Relaxed structures: Ta3Nb3C2N4

Hydrostatic pressure was applied to Ta3Nb3C2N4. The atoms and the lattice relaxed at each pressure.

Ta3Nb3C2N4 (Cm), at 2.5 GPa, relaxed in PBEsol:
{"group": "Cm", "cell": {"a": 12.063, "b": 2.989, "c": 7.499, "beta": 111.11}, "sites": [["C", "2a", 0.1652, 0, 0.8322], ["C", "2a", 0.3326, 0, 0.6643], ["N", "2a", 0.0015, 0.5, 0.5], ["N", "2a", 0.0024, 0, 0.0054], ["N", "2a", 0.1653, 0.5, 0.3305], ["N", "2a", 0.3331, 0.5, 0.1681], ["Nb", "2a", 0.3057, 0.5, 0.8601], ["Nb", "2a", 0.3601, 0.5, 0.4755], ["Nb", "2a", 0.4712, 0, 0.1949], ["Ta", "2a", 0.0284, 0.5, 0.8053], ["Ta", "2a", 0.139, 0, 0.5271], ["Ta", "2a", 0.1955, 0, 0.1367]]}

Ta3Nb3C2N4 (Cm), at 5 GPa, relaxed in PBEsol:
{"group": "Cm", "cell": {"a": 12.035, "b": 2.982, "c": 7.482, "beta": 111.12}, "sites": [["C", "2a", 0.1653, 0, 0.8322], ["C", "2a", 0.3326, 0, 0.6644], ["N", "2a", 0.0014, 0.5, 0.4999], ["N", "2a", 0.0024, 0, 0.0053], ["N", "2a", 0.1653, 0.5, 0.3305], ["N", "2a", 0.3331, 0.5, 0.1681], ["Nb", "2a", 0.3057, 0.5, 0.8602], ["Nb", "2a", 0.3602, 0.5, 0.4754], ["Nb", "2a", 0.4712, 0, 0.1948], ["Ta", "2a", 0.0284, 0.5, 0.8053], ["Ta", "2a", 0.139, 0, 0.5271], ["Ta", "2a", 0.1955, 0, 0.1368]]}

Ta3Nb3C2N4 (Cm), at 7.5 GPa, relaxed in PBEsol:
{"group": "Cm", "cell": {"a": 12.008, "b": 2.976, "c": 7.465, "beta": 111.13}, "sites": [["C", "2a", 0.1653, 0, 0.8322], ["C", "2a", 0.3326, 0, 0.6644], ["N", "2a", 0.0013, 0.5, 0.4999], ["N", "2a", 0.0024, 0, 0.0053], ["N", "2a", 0.1653, 0.5, 0.3305], ["N", "2a", 0.3332, 0.5, 0.1681], ["Nb", "2a", 0.3057, 0.5, 0.8603], ["Nb", "2a", 0.3602, 0.5, 0.4754], ["Nb", "2a", 0.4712, 0, 0.1948], ["Ta", "2a", 0.0284, 0.5, 0.8053], ["Ta", "2a", 0.139, 0, 0.527], ["Ta", "2a", 0.1955, 0, 0.1368]]}
